Relaxed structures: YGe2TaO8

In YGe2TaO8, one Y atom in 4 was replaced by Zr or La. All runs used one cell of 48 atoms, in which the atoms and the lattice relaxed.

YGe2TaO8 (I-4m2), relaxed in vdW-DF3-opt2 (Quantum ESPRESSO):
{"group": "I-4m2", "cell": {"a": 6.785, "c": 6.253}, "sites": [["Ge", "2b", 0, 0, 0.5], ["Ge", "2c", 0, 0.5, 0.25], ["O", "8i", 0, 0.1989, 0.6832], ["O", "8i", 0, 0.324, 0.0435], ["Ta", "2d", 0, 0.5, 0.75], ["Y", "2a", 0, 0, 0]]}

Zr substituting for Y in YGe2TaO8 (I-4m2), 1 in 4, spin-polarized, relaxed in r2SCAN (VASP):
{"group": "I-42m", "cell": {"a": 9.538, "c": 12.478}, "sites": [["Ge", "4c", 0, 0.5, 0], ["Ge", "4e", 0, 0, 0.2488], ["Ge", "8i", 0.2478, 0.2478, 0.8747], ["O", "8i", 0.0952, 0.0952, 0.1523], ["O", "8i", 0.0987, 0.0987, 0.6601], ["O", "8i", 0.1545, 0.1545, 0.9725], ["O", "8i", 0.1655, 0.1655, 0.4786], ["O", "16j", 0.0977, 0.3985, 0.0903], ["O", "16j", 0.1597, 0.3352, 0.2723], ["Ta", "8i", 0.2497, 0.2497, 0.1258], ["Y", "2b", 0, 0, 0.5], ["Y", "4d", 0, 0.5, 0.25], ["Zr", "2a", 0, 0, 0]]}

Zr substituting for Y in YGe2TaO8 (I-4m2), 1 in 4, spin-polarized, relaxed in PBEsol (VASP) (doubtful):
{"group": "I-42m", "cell": {"a": 9.519, "c": 12.454}, "sites": [["Ge", "4c", 0, 0.5, 0], ["Ge", "4e", 0, 0, 0.2491], ["Ge", "8i", 0.2481, 0.2481, 0.8747], ["O", "8i", 0.095, 0.095, 0.151], ["O", "8i", 0.0988, 0.0988, 0.6589], ["O", "8i", 0.1551, 0.1551, 0.9741], ["O", "8i", 0.1652, 0.1652, 0.4794], ["O", "16j", 0.0975, 0.3985, 0.0914], ["O", "16j", 0.1594, 0.335, 0.2712], ["Ta", "8i", 0.2495, 0.2495, 0.1255], ["Y", "2b", 0, 0, 0.5], ["Y", "4d", 0, 0.5, 0.25], ["Zr", "2a", 0, 0, 0]]}

La substituting for Y in YGe2TaO8 (I-4m2), 1 in 4, relaxed in r2SCAN (VASP):
{"group": "I-42m", "cell": {"a": 9.652, "c": 12.46}, "sites": [["Ge", "4c", 0, 0.5, 0], ["Ge", "4e", 0, 0, 0.2518], ["Ge", "8i", 0.2472, 0.2472, 0.3748], ["La", "2a", 0, 0, 0], ["O", "8i", 0.0996, 0.0996, 0.6585], ["O", "8i", 0.1028, 0.1028, 0.1666], ["O", "8i", 0.1591, 0.1591, 0.4759], ["O", "8i", 0.1688, 0.1688, 0.9813], ["O", "16j", 0.0979, 0.3991, 0.5907], ["O", "16j", 0.1589, 0.3347, 0.773], ["Ta", "8i", 0.2472, 0.2472, 0.6256], ["Y", "2b", 0, 0, 0.5], ["Y", "4d", 0, 0.5, 0.25]]}

La substituting for Y in YGe2TaO8 (I-4m2), 1 in 4, relaxed in PBEsol (VASP):
{"group": "I-42m", "cell": {"a": 9.636, "c": 12.434}, "sites": [["Ge", "4c", 0, 0.5, 0], ["Ge", "4e", 0, 0, 0.2517], ["Ge", "8i", 0.2473, 0.2473, 0.3748], ["La", "2a", 0, 0, 0], ["O", "8i", 0.0993, 0.0993, 0.6575], ["O", "8i", 0.1027, 0.1027, 0.1656], ["O", "8i", 0.1592, 0.1592, 0.4769], ["O", "8i", 0.1685, 0.1685, 0.9819], ["O", "16j", 0.0977, 0.3993, 0.5918], ["O", "16j", 0.1587, 0.3347, 0.7722], ["Ta", "8i", 0.2473, 0.2473, 0.6257], ["Y", "2b", 0, 0, 0.5], ["Y", "4d", 0, 0.5, 0.25]]}

La substituting for Y in YGe2TaO8 (I-4m2), 1 in 4, relaxed in vdW-DF3-opt2 (Quantum ESPRESSO):
{"group": "I-42m", "cell": {"a": 9.67, "c": 12.513}, "sites": [["Ge", "4c", 0, 0.5, 0], ["Ge", "4e", 0, 0, 0.2517], ["Ge", "8i", 0.2472, 0.2472, 0.3747], ["La", "2a", 0, 0, 0], ["O", "8i", 0.0992, 0.0992, 0.6573], ["O", "8i", 0.1028, 0.1028, 0.1656], ["O", "8i", 0.159, 0.159, 0.4766], ["O", "8i", 0.1687, 0.1687, 0.9818], ["O", "16j", 0.0976, 0.3992, 0.5919], ["O", "16j", 0.1584, 0.3345, 0.7724], ["Ta", "8i", 0.2471, 0.2471, 0.6256], ["Y", "2b", 0, 0, 0.5], ["Y", "4d", 0, 0.5, 0.25]]}
